Relaxed structures: NaInS2

In NaInS2, one S atom in 14 was replaced by Cl, As or Se. All runs used one cell of 28 atoms, in which the atoms and the lattice relaxed.

Cl substituting for S in NaInS2 (R-3m), 1 in 14, relaxed in PBEsol (VASP):
{"group": "R3", "cell": {"a": 10.111, "c": 19.909}, "sites": [["Cl", "3a", 0, 0, 0.7501], ["In", "3a", 0, 0, 0], ["In", "9b", 0.0509, 0.7969, 0.6624], ["In", "9b", 0.1413, 0.4302, 0.0005], ["Na", "3a", 0, 0, 0.4996], ["Na", "9b", 0.0479, 0.8115, 0.1669], ["Na", "9b", 0.1403, 0.4219, 0.4998], ["S", "3a", 0, 0, 0.2601], ["S", "9b", 0.0463, 0.807, 0.4074], ["S", "9b", 0.0546, 0.8169, 0.9239], ["S", "9b", 0.1436, 0.4273, 0.7401], ["S", "9b", 0.1479, 0.4342, 0.2624]]}

As substituting for S in NaInS2 (R-3m), 1 in 14, spin-polarized, relaxed in PBEsol (VASP):
{"group": "R3", "cell": {"a": 10.058, "c": 20.163}, "sites": [["As", "3a", 0, 0, 0.258], ["In", "3a", 0, 0, 0.999], ["In", "9b", 0.0466, 0.237, 0.6664], ["In", "9b", 0.1434, 0.7149, 0.0023], ["Na", "3a", 0, 0, 0.4997], ["Na", "9b", 0.0483, 0.2445, 0.1636], ["Na", "9b", 0.141, 0.7114, 0.5008], ["S", "3a", 0, 0, 0.7392], ["S", "9b", 0.0456, 0.2372, 0.9272], ["S", "9b", 0.0504, 0.2436, 0.409], ["S", "9b", 0.1416, 0.7127, 0.7383], ["S", "9b", 0.1445, 0.7151, 0.2603]]}

Se substituting for S in NaInS2 (R-3m), 1 in 14, relaxed in PBEsol (VASP):
{"group": "R3", "cell": {"a": 10.087, "c": 19.968}, "sites": [["In", "3a", 0, 0, 0.9997], ["In", "9b", 0.0489, 0.8067, 0.6658], ["In", "9b", 0.1427, 0.4297, 0.9999], ["Na", "3a", 0, 0, 0.5], ["Na", "9b", 0.0461, 0.8088, 0.1662], ["Na", "9b", 0.137, 0.4207, 0.5018], ["S", "3a", 0, 0, 0.2599], ["S", "9b", 0.0459, 0.8093, 0.4061], ["S", "9b", 0.0486, 0.8103, 0.9265], ["S", "9b", 0.1427, 0.4299, 0.7391], ["S", "9b", 0.1437, 0.4281, 0.2602], ["Se", "3a", 0, 0, 0.7436]]}
